Relaxed structures: AuAl2

In AuAl2, every Al atom was replaced by Zn, Ga or In. Each began in the structure of AuAl2, and the atoms and the lattice relaxed within its symmetry.

AuGa2 (Fm-3m), held on the lattice of AuAl2, relaxed in WC (GPAW):
{"group": "Fm-3m", "cell": {"a": 6.017}, "sites": [["Au", "4a", 0, 0, 0], ["Ga", "8c", 0.25, 0.25, 0.25]]}
